Relaxed structures: HfWO5

A uniaxial stress strained HfWO5 along [001]. Positive strain is tensile. Indices refer to the conventional cell of the ordered crystal (C2/m). The atoms and the rest of the lattice relaxed, so that the only stress is the imposed one.

HfWO5 (C2/m), relaxed in AM05 (SIESTA):
{"group": "C2/m", "cell": {"a": 7.712, "b": 7.807, "c": 6.848, "beta": 106.87}, "sites": [["Hf", "4i", 0.0723, 0, 0.7911], ["O", "2c", 0, 0, 0.5], ["O", "2d", 0, 0.5, 0.5], ["O", "4i", 0.1483, 0.5, 0.122], ["O", "4i", 0.1717, 0, 0.135], ["O", "8j", 0.066, 0.2634, 0.7954], ["W", "4i", 0.0718, 0.5, 0.7911]]}

HfWO5 (C2/m), -0.5% uniaxial strain along [001], relaxed in r2SCAN (VASP):
{"group": "C2/m", "cell": {"a": 7.721, "b": 7.799, "c": 6.811, "beta": 106.42}, "sites": [["Hf", "4i", 0.0734, 0, 0.7913], ["O", "2c", 0, 0, 0.5], ["O", "2d", 0, 0.5, 0.5], ["O", "4i", 0.148, 0.5, 0.1242], ["O", "4i", 0.1703, 0, 0.1351], ["O", "8j", 0.0698, 0.2634, 0.7972], ["W", "4i", 0.0735, 0.5, 0.7916]]}

HfWO5 (C2/m), -0.5% uniaxial strain along [001], relaxed in PBEsol (VASP):
{"group": "C2/m", "cell": {"a": 7.719, "b": 7.8, "c": 6.797, "beta": 106.47}, "sites": [["Hf", "4i", 0.0737, 0, 0.7922], ["O", "2c", 0, 0, 0.5], ["O", "2d", 0, 0.5, 0.5], ["O", "4i", 0.148, 0.5, 0.1231], ["O", "4i", 0.1704, 0, 0.1358], ["O", "8j", 0.069, 0.2631, 0.7969], ["W", "4i", 0.0736, 0.5, 0.7922]]}

HfWO5 (C2/m), -0.5% uniaxial strain along [001], relaxed in AM05 (SIESTA):
{"group": "C2/m", "cell": {"a": 7.721, "b": 7.809, "c": 6.812, "beta": 106.35}, "sites": [["Hf", "4i", 0.0738, 0, 0.7916], ["O", "2c", 0, 0, 0.5], ["O", "2d", 0, 0.5, 0.5], ["O", "4i", 0.1473, 0.5, 0.1226], ["O", "4i", 0.1706, 0, 0.1356], ["O", "8j", 0.0694, 0.2634, 0.7963], ["W", "4i", 0.0734, 0.5, 0.7915]]}

HfWO5 (C2/m), +0.5% uniaxial strain along [001], relaxed in r2SCAN (VASP):
{"group": "C2/m", "cell": {"a": 7.704, "b": 7.795, "c": 6.88, "beta": 107.41}, "sites": [["Hf", "4i", 0.0705, 0, 0.7903], ["O", "2c", 0, 0, 0.5], ["O", "2d", 0, 0.5, 0.5], ["O", "4i", 0.1499, 0.5, 0.1231], ["O", "4i", 0.1724, 0, 0.1341], ["O", "8j", 0.0634, 0.2634, 0.7956], ["W", "4i", 0.0705, 0.5, 0.7909]]}

HfWO5 (C2/m), +0.5% uniaxial strain along [001], relaxed in PBEsol (VASP):
{"group": "C2/m", "cell": {"a": 7.703, "b": 7.795, "c": 6.866, "beta": 107.49}, "sites": [["Hf", "4i", 0.0707, 0, 0.7913], ["O", "2c", 0, 0, 0.5], ["O", "2d", 0, 0.5, 0.5], ["O", "4i", 0.15, 0.5, 0.1219], ["O", "4i", 0.1726, 0, 0.1347], ["O", "8j", 0.0622, 0.2631, 0.7952], ["W", "4i", 0.0705, 0.5, 0.7915]]}

HfWO5 (C2/m), +0.5% uniaxial strain along [001], relaxed in AM05 (SIESTA):
{"group": "C2/m", "cell": {"a": 7.706, "b": 7.804, "c": 6.88, "beta": 107.38}, "sites": [["Hf", "4i", 0.0708, 0, 0.7907], ["O", "2c", 0, 0, 0.5], ["O", "2d", 0, 0.5, 0.5], ["O", "4i", 0.1493, 0.5, 0.1214], ["O", "4i", 0.1727, 0, 0.1345], ["O", "8j", 0.0627, 0.2633, 0.7946], ["W", "4i", 0.0703, 0.5, 0.7908]]}

HfWO5 (C2/m), +1% uniaxial strain along [001], relaxed in r2SCAN (VASP):
{"group": "C2/m", "cell": {"a": 7.696, "b": 7.792, "c": 6.914, "beta": 107.9}, "sites": [["Hf", "4i", 0.069, 0, 0.7898], ["O", "2c", 0, 0, 0.5], ["O", "2d", 0, 0.5, 0.5], ["O", "4i", 0.1509, 0.5, 0.1225], ["O", "4i", 0.1735, 0, 0.1335], ["O", "8j", 0.0601, 0.2633, 0.7945], ["W", "4i", 0.069, 0.5, 0.7905]]}

HfWO5 (C2/m), +1% uniaxial strain along [001], relaxed in PBEsol (VASP):
{"group": "C2/m", "cell": {"a": 7.695, "b": 7.792, "c": 6.9, "beta": 108.01}, "sites": [["Hf", "4i", 0.0691, 0, 0.7907], ["O", "2c", 0, 0, 0.5], ["O", "2d", 0, 0.5, 0.5], ["O", "4i", 0.151, 0.5, 0.1211], ["O", "4i", 0.1737, 0, 0.1341], ["O", "8j", 0.0586, 0.2631, 0.7941], ["W", "4i", 0.0689, 0.5, 0.7911]]}

HfWO5 (C2/m), +1% uniaxial strain along [001], relaxed in AM05 (SIESTA):
{"group": "C2/m", "cell": {"a": 7.699, "b": 7.801, "c": 6.915, "beta": 107.93}, "sites": [["Hf", "4i", 0.0693, 0, 0.7901], ["O", "2c", 0, 0, 0.5], ["O", "2d", 0, 0.5, 0.5], ["O", "4i", 0.1504, 0.5, 0.1207], ["O", "4i", 0.1739, 0, 0.134], ["O", "8j", 0.0589, 0.2633, 0.7936], ["W", "4i", 0.0687, 0.5, 0.7905]]}

HfWO5 (C2/m), +1% uniaxial strain along [001], other dimensions held, relaxed in r2SCAN (VASP):
{"group": "C2/m", "cell": {"a": 7.722, "b": 7.799, "c": 6.914, "beta": 107.12}, "sites": [["Hf", "4i", 0.0711, 0, 0.7897], ["O", "2c", 0, 0, 0.5], ["O", "2d", 0, 0.5, 0.5], ["O", "4i", 0.1491, 0.5, 0.1231], ["O", "4i", 0.1721, 0, 0.1334], ["O", "8j", 0.0648, 0.2634, 0.7952], ["W", "4i", 0.0711, 0.5, 0.7903]]}

HfWO5 (C2/m), +1% uniaxial strain along [001], other dimensions held, relaxed in PBEsol (VASP):
{"group": "C2/m", "cell": {"a": 7.718, "b": 7.798, "c": 6.9, "beta": 107.14}, "sites": [["Hf", "4i", 0.0714, 0, 0.7905], ["O", "2c", 0, 0, 0.5], ["O", "2d", 0, 0.5, 0.5], ["O", "4i", 0.1491, 0.5, 0.1214], ["O", "4i", 0.1722, 0, 0.1341], ["O", "8j", 0.0635, 0.2631, 0.7946], ["W", "4i", 0.0712, 0.5, 0.791]]}

HfWO5 (C2/m), +1% uniaxial strain along [001], other dimensions held, relaxed in AM05 (SIESTA):
{"group": "C2/m", "cell": {"a": 7.717, "b": 7.806, "c": 6.915, "beta": 107.02}, "sites": [["Hf", "4i", 0.0715, 0, 0.7898], ["O", "2c", 0, 0, 0.5], ["O", "2d", 0, 0.5, 0.5], ["O", "4i", 0.1485, 0.5, 0.121], ["O", "4i", 0.1723, 0, 0.134], ["O", "8j", 0.0639, 0.2633, 0.794], ["W", "4i", 0.071, 0.5, 0.7902]]}
